Relaxed structures: Hf5C3Si2

One point defect at a time was put into Hf5C3Si2: C vacancy (site 2 of 2); Si vacancy. The perfect cell has 30 atoms. Its lattice was held, and the atoms relaxed.

Hf5C3Si2 (C2/m), relaxed in r2SCAN (VASP):
{"group": "C2/m", "cell": {"a": 5.683, "b": 3.281, "c": 16.038, "beta": 96.78}, "sites": [["C", "2a", 0, 0, 0], ["C", "4i", 0.1381, 0, 0.4139], ["Hf", "2d", 0, 0.5, 0.5], ["Hf", "4i", 0.1928, 0.5, 0.079], ["Hf", "4i", 0.2202, 0, 0.6617], ["Si", "4i", 0.097, 0.5, 0.7913]]}

Hf5C3Si2 (C2/m), relaxed in PBEsol (VASP):
{"group": "C2/m", "cell": {"a": 5.635, "b": 3.254, "c": 16.035, "beta": 96.73}, "sites": [["C", "2a", 0, 0, 0], ["C", "4i", 0.1383, 0, 0.4144], ["Hf", "2d", 0, 0.5, 0.5], ["Hf", "4i", 0.1927, 0.5, 0.0788], ["Hf", "4i", 0.2199, 0, 0.6611], ["Si", "4i", 0.0968, 0.5, 0.791]]}

A neutral C vacancy (site 2 of 2) in Hf5C3Si2 (C2/m), 30-atom cell, relaxed in r2SCAN (VASP):
{"group": "C2/m", "cell": {"a": 5.683, "b": 9.843, "c": 16.038, "beta": 96.78}, "sites": [["C", "4g", 0, 0.3334, 0], ["C", "4i", 0.1384, 0, 0.4147], ["C", "8j", 0.1379, 0.3333, 0.4135], ["Hf", "2d", 0, 0.5, 0.5], ["Hf", "4h", 0, 0.1655, 0.5], ["Hf", "4i", 0.173, 0.5, 0.0805], ["Hf", "4i", 0.2225, 0, 0.6612], ["Hf", "8j", 0.2033, 0.1767, 0.0804], ["Hf", "8j", 0.2188, 0.3322, 0.661], ["Si", "4i", 0.1457, 0.5, 0.7924], ["Si", "8j", 0.0731, 0.1424, 0.7924]]}

A neutral C vacancy (site 2 of 2) in Hf5C3Si2 (C2/m), 30-atom cell, relaxed in PBEsol (VASP):
{"group": "C2/m", "cell": {"a": 5.635, "b": 9.761, "c": 16.035, "beta": 96.73}, "sites": [["C", "4g", 0, 0.3334, 0], ["C", "4i", 0.1384, 0, 0.4147], ["C", "8j", 0.1381, 0.3333, 0.4142], ["Hf", "2d", 0, 0.5, 0.5], ["Hf", "4h", 0, 0.1657, 0.5], ["Hf", "4i", 0.176, 0.5, 0.0802], ["Hf", "4i", 0.2223, 0, 0.661], ["Hf", "8j", 0.2015, 0.1752, 0.08], ["Hf", "8j", 0.2189, 0.3322, 0.6608], ["Si", "4i", 0.1343, 0.5, 0.7919], ["Si", "8j", 0.0788, 0.1484, 0.7918]]}

A neutral Si vacancy in Hf5C3Si2 (C2/m), 30-atom cell, relaxed in r2SCAN (VASP):
29
Lattice="-4.9216 -2.8415 0 0 -5.683 0 1.6405 0.9472 15.9258" pbc="T T T"
Hf -1.641 -4.736 1.185
Hf -3.281 -1.894 1.218
Hf 0 -1.894 1.218
Si -1.635 -6.611 3.309
Si -3.261 -3.793 3.309
Si -0.025 -3.803 3.307
Hf -1.641 -4.736 5.419
Hf -3.282 -1.894 5.409
Hf 0 -1.895 5.409
C -3.285 -5.685 6.622
C 0.001 -5.681 6.621
C -1.639 -2.841 6.621
Hf -3.282 -3.788 7.993
Hf 0 -3.788 8.002
Hf -1.641 -0.948 7.993
C -1.652 -4.743 9.399
C -3.27 -1.901 9.4
C 0 -1.881 9.4
Hf -3.261 -5.672 10.579
Hf -1.66 -2.831 10.58
Hf 0 -0.022 10.58
Si -1.641 -6.629 12.602
Si -3.28 -3.79 12.602
Hf -3.262 -5.672 14.611
Hf -1.659 -2.83 14.61
Hf 0.001 -0.021 14.61
C -1.654 -4.743 15.857
C -3.268 -1.902 15.857
C 0 -1.879 15.857

A neutral Si vacancy in Hf5C3Si2 (C2/m), 30-atom cell, relaxed in PBEsol (VASP):
29
Lattice="-4.8804 -2.8177 0 0 -5.6354 0 1.6268 0.9392 15.9245" pbc="T T T"
Hf -1.627 -4.696 1.188
Hf -3.253 -1.879 1.214
Hf 0 -1.878 1.214
Si -1.624 -6.562 3.314
Si -3.242 -3.761 3.314
Si -0.014 -3.765 3.313
Hf -1.627 -4.696 5.425
Hf -3.254 -1.879 5.419
Hf 0 -1.879 5.419
C -3.256 -5.637 6.628
C 0.001 -5.634 6.628
C -1.625 -2.818 6.628
Hf -3.254 -3.757 7.99
Hf 0 -3.757 7.999
Hf -1.627 -0.94 7.99
C -1.638 -4.703 9.385
C -3.243 -1.885 9.386
C 0 -1.866 9.386
Hf -3.236 -5.626 10.565
Hf -1.643 -2.809 10.566
Hf 0 -0.019 10.566
Si -1.627 -6.574 12.596
Si -3.254 -3.758 12.596
Hf -3.236 -5.625 14.617
Hf -1.643 -2.808 14.616
Hf 0 -0.019 14.616
C -1.638 -4.703 15.858
C -3.242 -1.885 15.858
C 0 -1.865 15.858
